Relaxed structures from a DFT study of Nb on Zr's site in Pb2ZrTiO6 (R3m)

They can include metastable forms and reference structures, such as a clean host or a free molecule. Learned potentials proposed many of the starting structures, and made any amorphous part.

A periodic cell (NbO36Pb12Ti6Zr5, charge +1), relaxed in r2SCAN:
60
Lattice="5.7339 -6.621 -4.7477 -2.867 8.2762 -4.7477 5.7339 6.621 4.7477" pbc="T T T"
O 4.306 2.475 -7.68
Ti 2.832 1.628 -6.224
O 5.73 -1.665 -5.311
O 4.306 0.833 -5.322
O 2.877 3.304 -5.323
O 1.428 5.807 -5.303
O 4.311 5.776 -5.321
O 7.152 5.787 -5.314
Pb 2.881 -1.654 -4.779
Pb 0.007 3.333 -4.769
Pb 5.739 3.314 -4.806
Zr 5.747 0.003 -3.876
Zr 2.873 4.968 -3.881
Zr 8.593 4.968 -3.885
O 4.213 -0.863 -2.856
O 7.247 -0.933 -2.878
O 5.734 1.755 -2.855
O 1.351 4.083 -2.86
O 2.854 6.744 -2.883
O 8.63 6.739 -2.881
O 1.424 9.097 -2.925
O 4.177 9.077 -2.866
O 7.282 9.051 -2.869
O 4.379 4.091 -2.847
O 7.084 4.096 -2.84
Pb 5.724 -3.281 -2.435
Pb 2.884 1.669 -2.434
Pb 8.598 1.744 -2.436
Pb -0.007 6.582 -2.437
Pb 5.743 6.558 -2.44
Ti 2.874 -1.635 -1.488
Ti 8.604 -1.612 -1.484
Ti 0.012 3.291 -1.486
Ti 5.727 3.3 -1.486
Ti 2.9 8.251 -1.482
O 8.583 -0.003 -0.553
O 5.717 4.965 -0.562
O 1.431 7.45 -0.574
O 4.289 7.44 -0.552
O 2.845 9.927 -0.568
O 2.858 0.046 -0.536
O 1.455 2.463 -0.53
O 4.271 2.457 -0.531
O 7.16 2.482 -0.547
O 10.035 2.479 -0.55
O 7.175 7.432 -0.547
O 4.313 12.419 -0.548
Pb 5.748 0.008 -0.063
Pb 2.855 4.958 -0.067
Nb 2.874 1.646 0.897
Zr 8.608 1.653 0.905
Zr 5.723 6.603 0.9
O 2.855 3.3 1.811
O 8.6 3.414 1.896
O 4.204 5.689 1.878
O 7.238 5.732 1.902
O 5.725 8.366 1.894
O 4.369 10.693 1.889
Pb 5.774 3.328 2.316
Pb 5.736 6.614 4.689

A periodic cell (NbO36Pb12Ti6Zr5, charge -1, atomic moments summing to 1.7 μB), relaxed in r2SCAN:
60
Lattice="5.7339 -6.621 -4.7477 -2.867 8.2762 -4.7477 5.7339 6.621 4.7477" pbc="T T T"
O 4.212 2.499 -7.582
Ti 2.942 1.695 -6.3
O 5.715 -1.694 -5.272
O 4.329 0.829 -5.302
O 2.75 3.29 -5.25
O 4.29 5.728 -5.291
O 1.417 5.805 -5.276
O 7.14 5.797 -5.296
Pb 0.144 3.317 -4.808
Pb 5.842 3.386 -4.812
Zr 5.7 0.026 -3.894
Zr 2.915 4.966 -3.881
Zr 8.672 4.957 -3.898
O 7.166 -1.007 -2.874
O 0.163 1.742 -2.872
O 7.052 4.174 -2.885
O 2.827 6.747 -2.879
O 8.579 6.712 -2.88
O 1.348 8.98 -2.852
O 4.107 9.167 -2.884
O 4.185 -0.84 -2.838
O 5.823 1.743 -2.844
O 4.331 4.023 -2.805
O 1.342 4.138 -2.838
O 7.193 8.988 -2.843
Pb 5.835 -3.217 -2.47
Pb 2.742 1.649 -2.456
Pb 5.972 6.585 -2.466
Pb 0.147 6.691 -2.475
Pb 8.563 1.736 -2.417
Ti 8.628 -1.671 -1.532
Ti 2.898 -1.645 -1.507
Ti 0.01 3.327 -1.5
Ti 5.674 3.294 -1.497
Ti 2.902 8.274 -1.53
O 10.067 2.36 -0.554
O 7.21 2.513 -0.574
O 4.307 7.504 -0.553
O 2.714 9.922 -0.571
O 4.28 12.365 -0.56
O 2.756 0.028 -0.501
O 8.45 -0.023 -0.539
O 1.456 2.47 -0.504
O 5.726 4.959 -0.533
O 1.482 7.327 -0.545
O 7.204 7.354 -0.55
O 4.352 2.424 -0.443
Pb 0.059 0.049 -0.074
Pb 5.814 0.026 -0.09
Pb 2.806 5.016 -0.06
Pb 8.536 5.023 -0.061
Nb 2.887 1.662 0.836
Zr 5.7 6.623 0.842
Zr 8.629 1.662 0.856
O 2.83 3.323 1.872
O 8.555 3.408 1.888
O 7.209 5.733 1.897
O 4.154 5.795 1.883
O 4.333 10.596 1.903
Pb 5.85 3.311 2.278

A periodic cell (NbO36Pb12Ti6Zr5, atomic moments summing to 0.9 μB), relaxed in r2SCAN:
60
Lattice="5.7339 -6.621 -4.7477 -2.867 8.2762 -4.7477 5.7339 6.621 4.7477" pbc="T T T"
O 4.172 2.561 -7.642
Ti 2.918 1.677 -6.266
O 5.702 -1.685 -5.292
O 4.338 0.882 -5.33
O 2.745 3.297 -5.253
O 1.417 5.828 -5.28
O 4.269 5.761 -5.295
O 7.121 5.794 -5.278
Pb 0.155 3.314 -4.817
Pb 5.855 3.353 -4.82
Zr 5.707 0.022 -3.899
Zr 8.679 4.944 -3.899
Zr 2.93 4.963 -3.872
O 7.17 -0.975 -2.882
O 4.172 -0.82 -2.857
O 0.171 1.752 -2.873
O 7.06 4.174 -2.865
O 8.575 6.711 -2.882
O 2.814 6.764 -2.883
O 1.32 9.043 -2.868
O 4.089 9.165 -2.875
O 5.835 1.744 -2.844
O 4.351 4.038 -2.809
O 1.318 4.181 -2.846
O 7.18 8.985 -2.833
Pb 5.844 -3.254 -2.47
Pb 5.995 6.542 -2.49
Pb 0.175 6.619 -2.48
Pb 2.747 1.638 -2.448
Pb 8.531 1.693 -2.433
Ti 8.633 -1.673 -1.529
Ti 2.9 -1.642 -1.502
Ti -0.022 3.314 -1.498
Ti 5.689 3.294 -1.487
Ti 2.947 8.249 -1.495
O 7.187 2.522 -0.561
O 1.469 7.369 -0.571
O 7.223 7.379 -0.552
O 2.724 9.912 -0.56
O 4.282 12.37 -0.555
O 2.742 0.036 -0.503
O 8.441 -0.013 -0.543
O 10.077 2.39 -0.543
O 1.478 2.513 -0.535
O 4.309 2.459 -0.453
O 5.729 4.968 -0.53
O 4.317 7.526 -0.531
Pb 0.073 0.008 -0.059
Pb 5.842 -0.032 -0.108
Pb 2.813 4.938 -0.058
Pb 8.547 4.979 -0.045
Nb 2.896 1.636 0.858
Zr 8.625 1.644 0.872
Zr 5.705 6.608 0.86
O 2.807 3.341 1.859
O 8.55 3.405 1.885
O 7.209 5.733 1.902
O 4.158 5.798 1.9
O 4.345 10.597 1.92
Pb 5.868 3.289 2.28

A periodic cell (NbO78Pb26Ti13Zr12, charge +1), relaxed in r2SCAN:
130
Lattice="11.4679 -3.3105 4.7477 8.6009 1.6552 -9.4954 2.867 8.2762 9.4954" pbc="T T T"
O 9.964 2.411 -7.637
Ti 8.602 1.656 -6.263
O 15.777 0.838 -5.355
O 7.16 0.829 -5.34
O 10.034 0.818 -5.336
O 12.903 0.827 -5.332
O 8.601 3.309 -5.336
Pb 11.46 3.318 -4.783
Zr 11.464 -0.005 -3.876
Zr 17.205 0.016 -3.896
Zr 8.601 4.963 -3.881
O 12.987 -0.888 -2.889
O 15.688 -0.873 -2.89
O 18.725 -0.879 -2.899
O 11.457 1.747 -2.876
O 5.741 1.75 -2.871
O 17.204 1.758 -2.881
O 7.082 4.082 -2.876
O 10.113 4.076 -2.877
O 12.816 4.081 -2.889
Pb 8.609 1.656 -2.44
Pb 14.349 1.668 -2.445
Pb 11.479 6.616 -2.45
Ti 14.34 -1.655 -1.513
Ti 5.749 3.302 -1.499
Ti 11.464 3.299 -1.506
Ti 17.203 3.312 -1.51
O 2.883 0.001 -0.586
O 8.6 0.033 -0.56
O 14.321 0 -0.582
O 4.309 2.469 -0.586
O 7.201 2.463 -0.56
O 10.004 2.461 -0.561
O 12.895 2.476 -0.584
O 15.759 2.482 -0.581
O 18.635 2.479 -0.58
O 11.465 4.957 -0.591
O 17.202 4.973 -0.58
O 10.033 7.432 -0.585
O 12.899 7.443 -0.582
Pb 5.729 -0.017 -0.088
Pb 11.497 -0.008 -0.089
Pb 8.603 4.974 -0.087
Pb 17.206 0.007 -0.042
Pb 14.34 4.962 -0.046
Zr 2.886 1.645 0.876
Nb 8.606 1.649 0.874
Zr 14.336 1.65 0.872
Zr 11.46 6.606 0.866
Zr 17.204 6.625 0.87
O 11.437 -1.524 1.842
O 4.434 0.787 1.845
O 7.177 0.828 1.796
O 10.03 0.829 1.798
O 12.773 0.796 1.843
O 8.604 3.296 1.798
O 7.261 5.687 1.844
O 9.938 5.69 1.841
O 15.847 0.763 1.873
O 2.875 3.403 1.866
O 14.336 3.409 1.866
O 20.071 3.408 1.863
O 12.983 5.737 1.867
O 18.721 5.747 1.869
O 15.678 5.758 1.867
O 11.458 8.361 1.863
Pb 8.604 -1.7 2.286
Pb 14.376 -1.669 2.297
Pb 5.707 3.331 2.291
Pb 11.506 3.324 2.29
Pb 17.204 3.303 2.302
Pb 8.605 8.324 2.293
Pb 14.298 8.252 2.297
Ti 5.707 -0.02 3.244
Ti 11.503 -0.02 3.245
Ti 8.603 4.999 3.244
Ti 14.345 4.964 3.241
Ti 20.071 4.959 3.235
O 10.033 -0.818 4.139
O 11.457 1.65 4.143
O 5.75 1.652 4.141
O 7.176 4.125 4.141
O 10.026 4.124 4.142
O 12.908 -0.829 4.165
O 17.209 1.647 4.164
O 4.3 4.139 4.159
O 12.902 4.132 4.16
O 15.778 4.132 4.168
O 18.641 4.12 4.165
O 8.606 6.617 4.163
O 14.328 6.621 4.168
O 20.069 6.617 4.165
Pb 8.602 1.661 4.685
Pb 14.341 1.66 4.71
Pb 5.726 6.623 4.711
Pb 11.48 6.622 4.712
Pb 17.209 6.609 4.711
Zr 5.74 3.304 5.604
Zr 11.459 3.309 5.605
Zr 17.212 3.302 5.619
Zr 8.608 8.284 5.617
O 7.253 2.432 6.614
O 9.946 2.434 6.615
O 12.982 2.426 6.602
O 15.685 2.429 6.612
O 5.735 5.065 6.603
O 11.465 5.066 6.61
O 17.224 5.055 6.617
O 4.387 7.411 6.613
O 7.082 7.407 6.608
O 10.126 7.407 6.617
O 12.813 7.405 6.621
Pb 11.463 0.006 7.048
Pb 14.334 4.962 7.049
Pb 8.607 4.956 7.05
Ti 14.327 1.66 7.984
Ti 5.734 6.619 7.982
Ti 11.467 6.628 7.991
O 12.898 0.825 8.913
O 14.33 3.318 8.913
O 7.175 5.804 8.911
O 10.033 5.801 8.91
O 12.901 5.799 8.908
O 15.762 5.802 8.909
O 18.644 5.801 8.915
Pb 11.468 3.306 9.45
Zr 14.334 4.975 10.364
O 8.643 6.749 11.339
O 12.814 4.097 11.362
Pb 14.337 4.949 14.202

A periodic cell (NbO78Pb26Ti13Zr12, charge -1, atomic moments summing to 1.7 μB), relaxed in r2SCAN:
130
Lattice="11.4679 -3.3105 4.7477 8.6009 1.6552 -9.4954 2.867 8.2762 9.4954" pbc="T T T"
O 9.956 2.463 -7.614
Ti 8.652 1.658 -6.261
O 7.208 0.797 -5.324
O 10.059 0.84 -5.3
O 12.932 0.791 -5.309
O 15.81 0.822 -5.31
O 8.575 3.312 -5.319
Pb 11.606 3.319 -4.781
Zr 11.506 0.023 -3.883
Zr 17.229 0.02 -3.878
Zr 8.662 4.96 -3.875
O 13 -0.905 -2.877
O 15.702 -0.867 -2.864
O 18.719 -0.911 -2.866
O 5.878 1.735 -2.861
O 17.292 1.762 -2.871
O 7.114 4.111 -2.867
O 12.815 4.163 -2.868
O 11.566 1.751 -2.841
O 10.103 4.024 -2.824
Pb 8.526 1.652 -2.448
Pb 14.316 1.7 -2.432
Pb 11.582 6.584 -2.431
Ti 14.371 -1.642 -1.506
Ti 5.769 3.336 -1.511
Ti 11.458 3.301 -1.493
Ti 17.236 3.309 -1.498
O 2.854 -0.003 -0.557
O 14.301 0.007 -0.576
O 4.352 2.401 -0.558
O 12.979 2.512 -0.569
O 18.691 2.501 -0.574
O 11.468 4.985 -0.554
O 17.214 4.963 -0.568
O 12.933 7.425 -0.569
O 10.072 7.466 -0.57
O 8.559 0.028 -0.505
O 15.844 2.435 -0.545
O 7.23 2.465 -0.51
O 10.104 2.458 -0.44
Pb 5.795 0.049 -0.056
Pb 11.518 0.029 -0.062
Pb 8.626 4.987 -0.056
Pb 17.27 0.009 -0.037
Pb 14.346 4.972 -0.03
Nb 8.65 1.674 0.833
Zr 2.902 1.677 0.865
Zr 14.382 1.661 0.869
Zr 11.502 6.623 0.877
O 11.486 -1.529 1.851
O 4.369 0.731 1.889
O 10.018 0.746 1.872
O 15.837 0.681 1.892
O 7.129 0.848 1.911
O 12.789 0.836 1.85
O 8.603 3.336 1.871
O 2.916 3.422 1.872
O 14.368 3.399 1.883
O 20.108 3.407 1.865
O 7.24 5.663 1.854
O 12.984 5.698 1.882
O 18.708 5.691 1.885
O 9.94 5.772 1.863
O 15.688 5.767 1.873
O 11.49 8.382 1.874
Pb 8.672 -1.611 2.306
Pb 14.381 -1.641 2.33
Pb 11.574 3.31 2.285
Pb 5.837 3.377 2.298
Pb 17.303 3.366 2.307
Pb 8.67 8.325 2.31
Pb 14.478 8.34 2.308
Ti 11.487 0.011 3.216
Ti 5.819 0.052 3.182
Ti 8.657 4.958 3.212
Ti 14.383 4.984 3.245
Ti 20.125 4.978 3.247
O 10.072 -0.868 4.184
O 12.934 -0.803 4.162
O 17.205 1.647 4.189
O 5.683 1.669 4.213
O 11.441 1.663 4.158
O 7.184 4.126 4.187
O 10.062 4.139 4.159
O 12.939 4.115 4.171
O 18.693 4.085 4.174
O 4.334 4.177 4.179
O 15.819 4.154 4.168
O 8.575 6.619 4.177
O 14.33 6.608 4.196
O 20.079 6.609 4.185
Pb 11.498 -3.296 4.721
Pb 8.669 1.672 4.702
Pb 14.369 1.671 4.721
Pb 5.794 6.611 4.721
Pb 11.532 6.652 4.718
Pb 17.232 6.713 4.705
Zr 5.795 3.316 5.618
Zr 11.507 3.325 5.611
Zr 17.234 3.338 5.618
Zr 8.628 8.265 5.604
O 7.256 2.392 6.648
O 12.994 2.409 6.612
O 9.958 2.478 6.61
O 15.694 2.467 6.614
O 5.75 5.084 6.621
O 11.475 5.072 6.621
O 17.247 5.059 6.646
O 4.395 7.399 6.631
O 7.098 7.438 6.644
O 10.146 7.414 6.629
O 12.83 7.442 6.636
Pb 11.491 -0.003 7.061
Pb 8.713 4.965 7.067
Pb 14.402 4.986 7.065
Ti 14.372 1.661 7.994
Ti 5.775 6.626 8.003
Ti 11.52 6.649 7.994
O 12.951 0.8 8.928
O 14.325 3.326 8.917
O 7.19 5.803 8.932
O 10.04 5.785 8.928
O 12.932 5.822 8.926
O 15.787 5.79 8.916
O 18.675 5.84 8.945
Pb 11.511 3.308 9.465
Zr 8.643 4.979 10.361
Zr 14.372 4.971 10.369
O 12.813 4.13 11.361
O 8.63 6.723 11.371

A periodic cell (NbO78Pb26Ti13Zr12, atomic moments summing to 0.9 μB), relaxed in r2SCAN:
130
Lattice="11.4679 -3.3105 4.7477 8.6009 1.6552 -9.4954 2.867 8.2762 9.4954" pbc="T T T"
O 10.012 2.446 -7.633
Ti 8.676 1.659 -6.26
O 7.235 0.83 -5.333
O 10.104 0.84 -5.329
O 12.972 0.84 -5.326
O 8.649 3.318 -5.328
Pb 11.567 3.317 -4.777
Zr 11.536 0.014 -3.882
Zr 17.271 0.018 -3.887
Zr 8.673 4.972 -3.879
O 13.043 -0.886 -2.89
O 18.778 -0.875 -2.89
O 15.736 -0.841 -2.887
O 5.842 1.749 -2.877
O 11.53 1.752 -2.855
O 17.285 1.766 -2.887
O 7.139 4.103 -2.882
O 10.166 4.077 -2.861
O 12.865 4.124 -2.872
Pb 8.611 1.652 -2.444
Pb 14.392 1.686 -2.44
Pb 11.552 6.581 -2.432
Ti 14.404 -1.65 -1.521
Ti 5.802 3.317 -1.5
Ti 11.512 3.293 -1.505
Ti 17.269 3.313 -1.511
O 2.923 0.015 -0.58
O 14.337 0.005 -0.579
O 4.385 2.458 -0.58
O 7.262 2.488 -0.562
O 12.971 2.496 -0.573
O 15.833 2.458 -0.579
O 18.703 2.488 -0.58
O 11.509 5.002 -0.576
O 17.246 4.962 -0.573
O 10.103 7.476 -0.574
O 12.96 7.466 -0.568
O 8.598 0.034 -0.514
O 10.062 2.514 -0.486
Pb 5.849 0.005 -0.064
Pb 11.615 -0.028 -0.091
Pb 8.681 4.932 -0.059
Pb 17.286 0.005 -0.041
Pb 14.397 4.967 -0.039
Nb 8.712 1.637 0.848
Zr 2.951 1.657 0.879
Zr 14.41 1.653 0.873
Zr 11.53 6.611 0.867
O 11.516 -1.515 1.834
O 10.07 0.818 1.836
O 12.818 0.825 1.836
O 7.167 0.884 1.838
O 8.603 3.338 1.841
O 15.9 0.742 1.877
O 4.458 0.777 1.868
O 2.931 3.42 1.865
O 14.403 3.406 1.868
O 20.15 3.419 1.862
O 7.311 5.712 1.856
O 9.999 5.734 1.862
O 13.036 5.725 1.872
O 18.77 5.731 1.868
O 15.73 5.769 1.867
O 11.513 8.382 1.867
Pb 8.696 -1.684 2.295
Pb 14.453 -1.71 2.305
Pb 5.878 3.291 2.294
Pb 11.59 3.318 2.292
Pb 17.286 3.336 2.31
Pb 8.697 8.287 2.301
Pb 14.44 8.292 2.307
Ti 5.822 0.015 3.212
Ti 11.58 -0.018 3.249
Ti 8.675 4.962 3.217
Ti 14.409 4.981 3.238
Ti 20.138 4.967 3.242
O 7.263 -0.792 4.14
O 10.109 -0.83 4.139
O 10.089 4.12 4.147
O 12.984 -0.808 4.161
O 5.774 1.674 4.183
O 11.508 1.651 4.151
O 17.259 1.655 4.168
O 7.22 4.146 4.18
O 12.965 4.134 4.164
O 18.701 4.131 4.162
O 4.358 4.169 4.185
O 15.843 4.15 4.166
O 8.656 6.623 4.163
O 14.381 6.628 4.172
O 20.115 6.63 4.164
Pb 8.673 1.666 4.693
Pb 14.41 1.678 4.726
Pb 5.802 6.596 4.712
Pb 11.541 6.629 4.713
Pb 17.268 6.643 4.707
Zr 5.807 3.314 5.612
Zr 11.525 3.314 5.608
Zr 17.276 3.317 5.621
Zr 8.664 8.272 5.601
O 7.304 2.425 6.629
O 13.039 2.436 6.607
O 10.002 2.455 6.619
O 15.733 2.465 6.613
O 5.79 5.086 6.615
O 11.517 5.072 6.607
O 17.289 5.072 6.617
O 4.453 7.427 6.617
O 7.14 7.433 6.622
O 10.192 7.431 6.618
O 12.871 7.44 6.629
Pb 11.54 0.002 7.057
Pb 8.683 4.96 7.063
Pb 14.391 4.962 7.055
Ti 14.41 1.654 7.992
Ti 5.796 6.619 7.995
Ti 11.542 6.647 7.98
O 12.965 0.822 8.914
O 14.382 3.329 8.913
O 7.222 5.796 8.918
O 10.066 5.795 8.913
O 12.964 5.814 8.913
O 15.818 5.815 8.906
O 18.707 5.827 8.919
Pb 11.539 3.322 9.453
Pb 2.933 8.252 9.463
Zr 8.674 4.979 10.357
Zr 14.401 4.97 10.363
O 12.861 4.132 11.361
O 8.676 6.736 11.359

A periodic cell (NbO36Pb12Ti6Zr5, charge +1), relaxed in HSE06:
60
Lattice="5.7339 -6.621 -4.7477 -2.867 8.2762 -4.7477 5.7339 6.621 4.7477" pbc="T T T"
O 4.316 2.482 -7.702
Ti 2.825 1.631 -6.206
O 5.73 -1.671 -5.328
O 4.294 0.837 -5.339
O 2.874 3.299 -5.335
O 1.424 5.81 -5.318
O 4.313 5.785 -5.337
O 7.147 5.794 -5.329
Pb 5.734 3.312 -4.764
Pb 2.882 -1.656 -4.733
Pb 0.006 3.326 -4.725
Zr 5.745 0.005 -3.866
Zr 2.873 4.969 -3.87
Zr 8.595 4.971 -3.872
O 4.216 -0.868 -2.871
O 7.244 -0.932 -2.891
O 5.734 1.75 -2.867
O 1.35 4.087 -2.874
O 4.377 4.098 -2.861
O 7.084 4.097 -2.857
O 2.853 6.74 -2.891
O 8.619 6.738 -2.889
O 1.412 9.102 -2.948
O 4.18 9.075 -2.88
O 7.277 9.057 -2.879
Pb 5.728 -3.279 -2.417
Pb 2.885 1.669 -2.412
Pb 8.607 1.756 -2.413
Pb -0.006 6.589 -2.414
Pb 5.744 6.555 -2.417
Ti 2.875 -1.638 -1.471
Ti 8.604 -1.606 -1.469
Ti 0.014 3.293 -1.471
Ti 5.727 3.3 -1.474
Ti 2.908 8.251 -1.466
O 2.861 0.034 -0.559
O 8.585 -0.014 -0.561
O 1.45 2.47 -0.552
O 4.276 2.46 -0.552
O 7.154 2.487 -0.565
O 10.039 2.482 -0.564
O 5.717 4.956 -0.576
O 1.441 7.449 -0.59
O 4.281 7.442 -0.56
O 7.177 7.435 -0.559
O 2.847 9.919 -0.583
O 4.315 12.421 -0.564
Pb 5.754 0.005 -0.028
Pb 2.858 4.96 -0.026
Nb 2.873 1.644 0.889
Zr 8.608 1.655 0.913
Zr 5.725 6.603 0.914
O 2.859 3.281 1.793
O 8.6 3.406 1.887
O 4.205 5.688 1.868
O 7.235 5.73 1.892
O 5.723 8.359 1.887
O 4.363 10.691 1.878
Pb 5.782 3.328 2.334
Pb 5.736 6.622 4.728

A periodic cell (NbO36Pb12Ti6Zr5, net moment 1 μB), relaxed in HSE06:
60
Lattice="5.7339 -6.621 -4.7477 -2.867 8.2762 -4.7477 5.7339 6.621 4.7477" pbc="T T T"
O 4.141 2.535 -7.623
Ti 2.923 1.687 -6.24
O 5.73 -1.686 -5.313
O 4.295 0.853 -5.33
O 2.79 3.302 -5.272
O 1.383 5.824 -5.271
O 4.258 5.808 -5.308
O 7.103 5.794 -5.305
Pb 0.151 3.3 -4.766
Pb 5.86 3.322 -4.772
Zr 5.7 0.016 -3.878
Zr 8.677 4.945 -3.888
Zr 2.926 4.964 -3.858
O 4.181 -0.855 -2.857
O 7.191 -0.894 -2.892
O 5.796 1.753 -2.866
O 1.346 4.143 -2.859
O 7.084 4.143 -2.899
O 8.565 6.703 -2.89
O 2.804 6.758 -2.883
O 7.181 9.005 -2.851
O 1.34 9.07 -2.91
O 4.115 9.128 -2.891
O 4.372 4.069 -2.832
Pb 5.924 -3.306 -2.461
Pb 6.008 6.55 -2.467
Pb 2.739 1.627 -2.421
Pb 8.515 1.676 -2.408
Pb 0.169 6.612 -2.448
Ti 8.647 -1.668 -1.509
Ti 2.914 -1.646 -1.473
Ti -0.027 3.314 -1.485
Ti 5.675 3.295 -1.47
Ti 2.944 8.244 -1.477
O 8.485 -0.019 -0.567
O 10.062 2.43 -0.558
O 1.45 2.49 -0.554
O 7.172 2.503 -0.59
O 5.76 4.976 -0.568
O 1.428 7.439 -0.596
O 7.193 7.428 -0.572
O 2.773 9.923 -0.592
O 4.276 12.381 -0.588
O 2.758 -0.011 -0.543
O 4.317 2.52 -0.488
O 4.278 7.505 -0.531
Pb 5.851 -0.045 -0.069
Pb 0.074 0.019 0
Pb 2.813 4.91 0.007
Pb 8.546 4.972 0.007
Nb 2.902 1.627 0.847
Zr 8.62 1.647 0.885
Zr 5.713 6.605 0.872
O 2.72 3.386 1.864
O 8.525 3.4 1.873
O 4.184 5.743 1.89
O 7.218 5.746 1.869
O 5.865 8.365 1.869
O 4.37 10.637 1.898
Pb 5.881 3.282 2.296

A periodic cell (NbO36Pb12Ti6Zr5, charge -1, net moment 2 μB), relaxed in HSE06:
60
Lattice="5.7339 -6.621 -4.7477 -2.867 8.2762 -4.7477 5.7339 6.621 4.7477" pbc="T T T"
O 4.205 2.413 -7.592
Ti 2.931 1.693 -6.248
O 5.716 -1.693 -5.296
O 4.3 0.832 -5.315
O 2.801 3.274 -5.28
O 4.3 5.729 -5.342
O 1.454 5.786 -5.282
O 7.086 5.767 -5.301
Pb 2.858 -1.633 -4.758
Pb 0.136 3.307 -4.753
Pb 5.823 3.39 -4.767
Zr 5.726 0.036 -3.89
Zr 2.906 4.969 -3.862
Zr 8.672 4.963 -3.88
O 7.2 -0.979 -2.902
O 4.229 -0.84 -2.902
O 5.801 1.751 -2.863
O 1.347 4.098 -2.871
O 7.075 4.118 -2.897
O 2.84 6.717 -2.877
O 8.52 6.7 -2.862
O 1.394 8.935 -2.882
O 7.195 9.017 -2.851
O 4.138 9.11 -2.886
O 4.372 4.049 -2.842
Pb 0.154 6.809 -2.484
Pb 5.811 -3.197 -2.427
Pb 2.726 1.598 -2.422
Pb 8.563 1.794 -2.413
Pb 5.983 6.592 -2.443
Ti 2.906 -1.673 -1.537
Ti 8.635 -1.621 -1.479
Ti 0.001 3.349 -1.476
Ti 5.682 3.293 -1.485
Ti 2.923 8.272 -1.495
O 8.532 -0.043 -0.56
O 10.035 2.426 -0.578
O 7.192 2.483 -0.606
O 5.755 4.952 -0.569
O 1.463 7.376 -0.584
O 7.176 7.413 -0.562
O 2.764 9.901 -0.581
O 2.758 0.137 -0.486
O 1.406 2.517 -0.543
O 4.365 2.463 -0.481
O 4.276 7.477 -0.543
O 4.187 12.395 -0.548
Pb 0.104 0.021 -0.005
Pb 5.693 0.042 0.007
Pb 2.813 4.986 -0.021
Nb 2.869 1.689 0.836
Zr 8.622 1.647 0.865
Zr 5.707 6.604 0.856
O 2.812 3.304 1.829
O 8.519 3.381 1.846
O 4.184 5.7 1.874
O 7.231 5.766 1.876
O 5.841 8.339 1.865
O 4.344 10.605 1.887
Pb 5.859 3.313 2.329

A periodic cell (NbO36Pb12Ti6Zr5, net moment 1 μB), relaxed in HSE06:
60
Lattice="5.7339 -6.621 -4.7477 -2.867 8.2762 -4.7477 5.7339 6.621 4.7477" pbc="T T T"
O 4.289 2.511 -7.668
Ti 2.829 1.63 -6.201
O 4.306 0.848 -5.356
O 5.702 -1.656 -5.341
O 2.87 3.293 -5.315
O 1.46 5.774 -5.309
O 4.302 5.778 -5.343
O 7.099 5.773 -5.31
Pb 5.749 3.338 -4.761
Pb -2.782 8.243 -4.766
Pb 2.9 -1.662 -4.739
Pb 0.008 3.366 -4.73
Zr 5.764 0.016 -3.883
Zr 2.864 4.966 -3.876
Zr 8.612 4.979 -3.882
O 7.235 -0.925 -2.894
O 4.221 -0.802 -2.914
O 5.732 1.764 -2.876
O 1.323 4.116 -2.875
O 4.38 4.119 -2.857
O 7.059 4.113 -2.856
O 2.849 6.745 -2.907
O 8.594 6.74 -2.873
O 1.408 9.097 -2.915
O 4.163 9.077 -2.888
O 7.272 9.057 -2.862
Pb 5.76 -3.307 -2.41
Pb 2.898 1.619 -2.388
Pb 8.624 1.762 -2.418
Pb 5.782 6.5 -2.423
Pb 0.026 6.583 -2.416
Ti 2.907 -1.662 -1.542
Ti 8.61 -1.626 -1.486
Ti 0.02 3.293 -1.47
Ti 5.729 3.291 -1.48
Ti 2.926 8.247 -1.467
O 8.554 -0.027 -0.565
O 7.154 2.476 -0.585
O 10.032 2.461 -0.575
O 5.729 4.967 -0.572
O 1.437 7.43 -0.62
O 4.29 7.447 -0.558
O 2.817 9.885 -0.563
O 2.799 0.162 -0.504
O 1.43 2.532 -0.536
O 4.283 2.5 -0.537
O 7.184 7.431 -0.547
O 4.201 12.385 -0.529
Pb 5.773 -0.025 -0.033
Pb 2.868 4.901 -0.014
Nb 2.885 1.609 0.893
Zr 8.626 1.622 0.894
Zr 5.721 6.613 0.904
O 2.84 3.314 1.785
O 8.563 3.372 1.841
O 4.21 5.704 1.881
O 7.225 5.746 1.886
O 5.738 8.364 1.888
O 4.34 10.662 1.881
Pb 5.842 3.325 2.35

A periodic cell (NbO36Pb12Ti6Zr5, charge +1), relaxed in DD-RSH-CAM:
60
Lattice="5.7339 -6.621 -4.7477 -2.867 8.2762 -4.7477 5.7339 6.621 4.7477" pbc="T T T"
O 4.323 2.486 -7.72
Ti 2.822 1.63 -6.205
O 5.733 -1.674 -5.336
O 4.291 0.837 -5.347
O 2.874 3.294 -5.342
O 1.422 5.811 -5.327
O 4.314 5.789 -5.345
O 7.144 5.797 -5.337
Pb 2.881 -1.655 -4.712
Pb 0.005 3.324 -4.705
Pb 5.734 3.312 -4.749
Zr 5.745 0.005 -3.86
Zr 2.872 4.97 -3.865
Zr 8.595 4.973 -3.868
O 1.407 9.107 -2.966
O 4.216 -0.871 -2.876
O 7.247 -0.93 -2.893
O 5.733 1.752 -2.874
O 1.348 4.087 -2.88
O 4.38 4.099 -2.869
O 7.082 4.095 -2.865
O 2.855 6.742 -2.894
O 8.617 6.741 -2.893
O 4.18 9.072 -2.883
O 7.279 9.058 -2.881
Pb 5.731 -3.283 -2.39
Pb 2.883 1.667 -2.395
Pb 8.607 1.756 -2.387
Pb -0.006 6.594 -2.388
Pb 5.744 6.554 -2.389
Ti 2.875 -1.639 -1.473
Ti 8.604 -1.602 -1.467
Ti 0.013 3.295 -1.473
Ti 5.728 3.3 -1.479
Ti 2.911 8.249 -1.464
O 2.861 0.033 -0.572
O 8.587 -0.014 -0.566
O 1.449 2.47 -0.567
O 4.277 2.461 -0.568
O 7.151 2.488 -0.575
O 10.041 2.484 -0.572
O 5.717 4.951 -0.582
O 1.445 7.45 -0.597
O 4.28 7.44 -0.566
O 7.177 7.434 -0.566
O 2.85 9.914 -0.591
O 4.315 12.423 -0.574
Pb -0.001 0 0
Pb 5.756 0.004 -0.008
Pb 2.858 4.962 -0.007
Nb 2.873 1.644 0.882
Zr 8.608 1.655 0.92
Zr 5.725 6.603 0.922
O 2.859 3.273 1.774
O 8.599 3.407 1.881
O 4.202 5.688 1.867
O 7.237 5.729 1.887
O 5.722 8.361 1.883
O 4.365 10.692 1.872
Pb 5.776 3.325 2.359
